Relaxed structures: Nb2WMoS8

In Nb2WMoS8, one Nb atom in 4 (site 2 of 2) was replaced by In or Ta. All runs used one cell of 24 atoms, in which the atoms and the lattice relaxed.

Nb2WMoS8 (Pmm2), relaxed in optB88-vdW (CP2K):
{"group": "Pmm2", "cell": {"a": 3.285, "b": 12.165, "c": 5.69}, "sites": [["Mo", "1a", 0, 0, 0.9984], ["Nb", "1b", 0, 0.5, 0.0024], ["Nb", "1d", 0.5, 0.5, 0.498], ["S", "2g", 0, 0.1268, 0.3352], ["S", "2g", 0, 0.369, 0.6673], ["S", "2h", 0.5, 0.1274, 0.8311], ["S", "2h", 0.5, 0.3679, 0.1664], ["W", "1c", 0.5, 0, 0.5013]]}

In substituting for Nb (site 2 of 2) in Nb2WMoS8 (Pmm2), 1 in 4, relaxed in r2SCAN+rVV10 (VASP):
{"group": "Amm2", "cell": {"a": 12.26, "b": 6.57, "c": 11.382}, "sites": [["In", "2b", 0.5, 0, 0.5], ["Mo", "4d", 0, 0.2499, 0.7493], ["Nb", "2b", 0.5, 0, 0.0074], ["Nb", "4e", 0.5, 0.239, 0.2463], ["S", "4c", 0.1241, 0, 0.1661], ["S", "4c", 0.1242, 0, 0.6661], ["S", "4c", 0.366, 0, 0.3261], ["S", "4c", 0.3748, 0, 0.8333], ["S", "8f", 0.124, 0.2499, 0.9172], ["S", "8f", 0.366, 0.2392, 0.0869], ["W", "2a", 0, 0, 0.0007], ["W", "2a", 0, 0, 0.5007]]}

In substituting for Nb (site 2 of 2) in Nb2WMoS8 (Pmm2), 1 in 4, relaxed in rev-vdW-DF2 (VASP):
{"group": "Amm2", "cell": {"a": 12.122, "b": 6.556, "c": 11.357}, "sites": [["In", "2b", 0.5, 0, 0.5], ["Mo", "4d", 0, 0.2499, 0.7494], ["Nb", "2b", 0.5, 0, 0.0061], ["Nb", "4e", 0.5, 0.2409, 0.247], ["S", "4c", 0.1265, 0, 0.1662], ["S", "4c", 0.1266, 0, 0.6663], ["S", "4c", 0.3632, 0, 0.3255], ["S", "4c", 0.3723, 0, 0.8334], ["S", "8f", 0.1264, 0.2499, 0.917], ["S", "8f", 0.3632, 0.2383, 0.0873], ["W", "2a", 0, 0, 0.0005], ["W", "2a", 0, 0, 0.5006]]}

In substituting for Nb (site 2 of 2) in Nb2WMoS8 (Pmm2), 1 in 4, relaxed in optB88-vdW (CP2K):
{"group": "Amm2", "cell": {"a": 12.271, "b": 6.626, "c": 11.477}, "sites": [["In", "2b", 0.5, 0, 0.5], ["Mo", "4d", 0, 0.2499, 0.7492], ["Nb", "2b", 0.5, 0, 0.0061], ["Nb", "4e", 0.5, 0.2409, 0.2471], ["S", "4c", 0.1256, 0, 0.1654], ["S", "4c", 0.1257, 0, 0.6655], ["S", "4c", 0.3643, 0, 0.3256], ["S", "4c", 0.3728, 0, 0.8334], ["S", "8f", 0.1252, 0.2499, 0.9177], ["S", "8f", 0.3644, 0.2384, 0.0873], ["W", "2a", 0, 0, 0.0006], ["W", "2a", 0, 0, 0.5007]]}

Ta substituting for Nb (site 2 of 2) in Nb2WMoS8 (Pmm2), 1 in 4, relaxed in r2SCAN+rVV10 (VASP):
{"group": "Amm2", "cell": {"a": 12.125, "b": 6.523, "c": 11.299}, "sites": [["Mo", "4d", 0, 0.25, 0.2493], ["Nb", "2b", 0.5, 0, 0.9943], ["Nb", "4e", 0.5, 0.2414, 0.7529], ["S", "4c", 0.126, 0, 0.6661], ["S", "4c", 0.1261, 0, 0.1661], ["S", "4c", 0.3661, 0, 0.8334], ["S", "4c", 0.3717, 0, 0.3329], ["S", "8f", 0.1258, 0.25, 0.4171], ["S", "8f", 0.3717, 0.2493, 0.0836], ["Ta", "2b", 0.5, 0, 0.5], ["W", "2a", 0, 0, 0.0007], ["W", "2a", 0, 0, 0.5006]]}

Ta substituting for Nb (site 2 of 2) in Nb2WMoS8 (Pmm2), 1 in 4, relaxed in rev-vdW-DF2 (VASP):
{"group": "Amm2", "cell": {"a": 12.0, "b": 6.502, "c": 11.264}, "sites": [["Mo", "4d", 0, 0.25, 0.2494], ["Nb", "2b", 0.5, 0, 0.9968], ["Nb", "4e", 0.5, 0.2453, 0.7517], ["S", "4c", 0.1284, 0, 0.6663], ["S", "4c", 0.1285, 0, 0.1663], ["S", "4c", 0.3651, 0, 0.8334], ["S", "4c", 0.3683, 0, 0.3332], ["S", "8f", 0.1283, 0.25, 0.4169], ["S", "8f", 0.3684, 0.2498, 0.0835], ["Ta", "2b", 0.5, 0, 0.5], ["W", "2a", 0, 0, 0.0005], ["W", "2a", 0, 0, 0.5005]]}

Ta substituting for Nb (site 2 of 2) in Nb2WMoS8 (Pmm2), 1 in 4, relaxed in optB88-vdW (CP2K):
{"group": "Amm2", "cell": {"a": 12.175, "b": 6.569, "c": 11.378}, "sites": [["Mo", "4d", 0, 0.25, 0.2492], ["Nb", "2b", 0.5, 0, 0.996], ["Nb", "4e", 0.5, 0.244, 0.7522], ["S", "4c", 0.1273, 0, 0.6655], ["S", "4c", 0.1274, 0, 0.1655], ["S", "4c", 0.3657, 0, 0.8334], ["S", "4c", 0.3701, 0, 0.334], ["S", "8f", 0.1267, 0.25, 0.4176], ["S", "8f", 0.3702, 0.2492, 0.5832], ["Ta", "2b", 0.5, 0, 0.5], ["W", "2a", 0, 0, 0.0006], ["W", "2a", 0, 0, 0.5006]]}
